Relaxed structures: Nb14MoRh

In Nb14MoRh, one Nb atom in 28 (site 1 of 5) was replaced by Zr, Ta or W. All runs used one cell of 32 atoms, in which the atoms and the lattice relaxed.

Nb14MoRh (P4/mmm), relaxed in r2SCAN:
{"group": "P4/mmm", "cell": {"a": 6.528, "c": 6.558}, "sites": [["Mo", "1b", 0, 0, 0.5], ["Nb", "1a", 0, 0, 0], ["Nb", "1c", 0.5, 0.5, 0], ["Nb", "2e", 0, 0.5, 0.5], ["Nb", "2f", 0, 0.5, 0], ["Nb", "8r", 0.2491, 0.2491, 0.2536], ["Rh", "1d", 0.5, 0.5, 0.5]]}

Nb14MoRh (P4/mmm), relaxed in PBEsol:
{"group": "P4/mmm", "cell": {"a": 6.474, "c": 6.499}, "sites": [["Mo", "1b", 0, 0, 0.5], ["Nb", "1a", 0, 0, 0], ["Nb", "1c", 0.5, 0.5, 0], ["Nb", "2e", 0, 0.5, 0.5], ["Nb", "2f", 0, 0.5, 0], ["Nb", "8r", 0.2491, 0.2491, 0.2532], ["Rh", "1d", 0.5, 0.5, 0.5]]}

Nb14MoRh (P4/mmm), relaxed in HSE06:
{"group": "P4/mmm", "cell": {"a": 6.498, "c": 6.535}, "sites": [["Mo", "1b", 0, 0, 0.5], ["Nb", "1a", 0, 0, 0], ["Nb", "1c", 0.5, 0.5, 0], ["Nb", "2e", 0, 0.5, 0.5], ["Nb", "2f", 0, 0.5, 0], ["Nb", "8r", 0.2491, 0.2491, 0.2541], ["Rh", "1d", 0.5, 0.5, 0.5]]}

Zr substituting for Nb (site 1 of 5) in Nb14MoRh (P4/mmm), 1 in 28, relaxed in r2SCAN:
{"group": "I4/mmm", "cell": {"a": 9.248, "c": 13.155}, "sites": [["Mo", "4e", 0, 0, 0.2497], ["Nb", "2b", 0, 0, 0.5], ["Nb", "4c", 0, 0.5, 0], ["Nb", "8f", 0.25, 0.25, 0.25], ["Nb", "8h", 0.249, 0.249, 0], ["Nb", "16n", 0, 0.2479, 0.374], ["Nb", "16n", 0, 0.253, 0.1292], ["Rh", "4d", 0, 0.5, 0.25], ["Zr", "2a", 0, 0, 0]]}

Zr substituting for Nb (site 1 of 5) in Nb14MoRh (P4/mmm), 1 in 28, relaxed in PBEsol:
{"group": "I4/mmm", "cell": {"a": 9.171, "c": 13.032}, "sites": [["Mo", "4e", 0, 0, 0.2499], ["Nb", "2b", 0, 0, 0.5], ["Nb", "4c", 0, 0.5, 0], ["Nb", "8f", 0.25, 0.25, 0.25], ["Nb", "8h", 0.2492, 0.2492, 0], ["Nb", "16n", 0, 0.2481, 0.3741], ["Nb", "16n", 0, 0.2525, 0.1287], ["Rh", "4d", 0, 0.5, 0.25], ["Zr", "2a", 0, 0, 0]]}

Zr substituting for Nb (site 1 of 5) in Nb14MoRh (P4/mmm), 1 in 28, relaxed in HSE06:
{"group": "I4/mmm", "cell": {"a": 9.205, "c": 13.116}, "sites": [["Mo", "4e", 0, 0, 0.2494], ["Nb", "2b", 0, 0, 0.5], ["Nb", "4c", 0, 0.5, 0], ["Nb", "8f", 0.25, 0.25, 0.25], ["Nb", "8h", 0.2484, 0.2484, 0], ["Nb", "16n", 0, 0.2476, 0.374], ["Nb", "16n", 0, 0.2533, 0.1298], ["Rh", "4d", 0, 0.5, 0.25], ["Zr", "2a", 0, 0, 0]]}

Ta substituting for Nb (site 1 of 5) in Nb14MoRh (P4/mmm), 1 in 28, relaxed in r2SCAN:
{"group": "I4/mmm", "cell": {"a": 9.232, "c": 13.114}, "sites": [["Mo", "4e", 0, 0, 0.2493], ["Nb", "2b", 0, 0, 0.5], ["Nb", "4c", 0, 0.5, 0], ["Nb", "8f", 0.25, 0.25, 0.25], ["Nb", "8h", 0.2488, 0.2488, 0], ["Nb", "16n", 0, 0.2486, 0.3735], ["Nb", "16n", 0, 0.2499, 0.1272], ["Rh", "4d", 0, 0.5, 0.25], ["Ta", "2a", 0, 0, 0]]}

Ta substituting for Nb (site 1 of 5) in Nb14MoRh (P4/mmm), 1 in 28, relaxed in PBEsol:
{"group": "I4/mmm", "cell": {"a": 9.157, "c": 12.998}, "sites": [["Mo", "4e", 0, 0, 0.2494], ["Nb", "2b", 0, 0, 0.5], ["Nb", "4c", 0, 0.5, 0], ["Nb", "8f", 0.25, 0.25, 0.25], ["Nb", "8h", 0.249, 0.249, 0], ["Nb", "16n", 0, 0.2487, 0.3737], ["Nb", "16n", 0, 0.2499, 0.127], ["Rh", "4d", 0, 0.5, 0.25], ["Ta", "2a", 0, 0, 0]]}

Ta substituting for Nb (site 1 of 5) in Nb14MoRh (P4/mmm), 1 in 28, relaxed in HSE06:
{"group": "I4/mmm", "cell": {"a": 9.19, "c": 13.071}, "sites": [["Mo", "4e", 0, 0, 0.2492], ["Nb", "2b", 0, 0, 0.5], ["Nb", "4c", 0, 0.5, 0], ["Nb", "8f", 0.25, 0.25, 0.25], ["Nb", "8h", 0.2484, 0.2484, 0], ["Nb", "16n", 0, 0.2484, 0.3734], ["Nb", "16n", 0, 0.2502, 0.1277], ["Rh", "4d", 0, 0.5, 0.25], ["Ta", "2a", 0, 0, 0]]}

W substituting for Nb (site 1 of 5) in Nb14MoRh (P4/mmm), 1 in 28, relaxed in r2SCAN:
{"group": "I4/mmm", "cell": {"a": 9.222, "c": 13.092}, "sites": [["Mo", "4e", 0, 0, 0.2499], ["Nb", "2b", 0, 0, 0.5], ["Nb", "4c", 0, 0.5, 0], ["Nb", "8f", 0.25, 0.25, 0.25], ["Nb", "8h", 0.2496, 0.2496, 0.5], ["Nb", "16n", 0, 0.2467, 0.1253], ["Nb", "16n", 0, 0.2498, 0.3727], ["Rh", "4d", 0, 0.5, 0.25], ["W", "2a", 0, 0, 0]]}

W substituting for Nb (site 1 of 5) in Nb14MoRh (P4/mmm), 1 in 28, relaxed in PBEsol:
{"group": "I4/mmm", "cell": {"a": 9.146, "c": 12.979}, "sites": [["Mo", "4e", 0, 0, 0.2498], ["Nb", "2b", 0, 0, 0.5], ["Nb", "4c", 0, 0.5, 0], ["Nb", "8f", 0.25, 0.25, 0.25], ["Nb", "8h", 0.2498, 0.2498, 0.5], ["Nb", "16n", 0, 0.2471, 0.1253], ["Nb", "16n", 0, 0.2497, 0.3731], ["Rh", "4d", 0, 0.5, 0.25], ["W", "2a", 0, 0, 0]]}

W substituting for Nb (site 1 of 5) in Nb14MoRh (P4/mmm), 1 in 28, relaxed in HSE06:
{"group": "I4/mmm", "cell": {"a": 9.179, "c": 13.049}, "sites": [["Mo", "4e", 0, 0, 0.25], ["Nb", "2b", 0, 0, 0.5], ["Nb", "4c", 0, 0.5, 0], ["Nb", "8f", 0.25, 0.25, 0.25], ["Nb", "8h", 0.249, 0.249, 0.5], ["Nb", "16n", 0, 0.2466, 0.1255], ["Nb", "16n", 0, 0.2499, 0.3724], ["Rh", "4d", 0, 0.5, 0.25], ["W", "2a", 0, 0, 0]]}
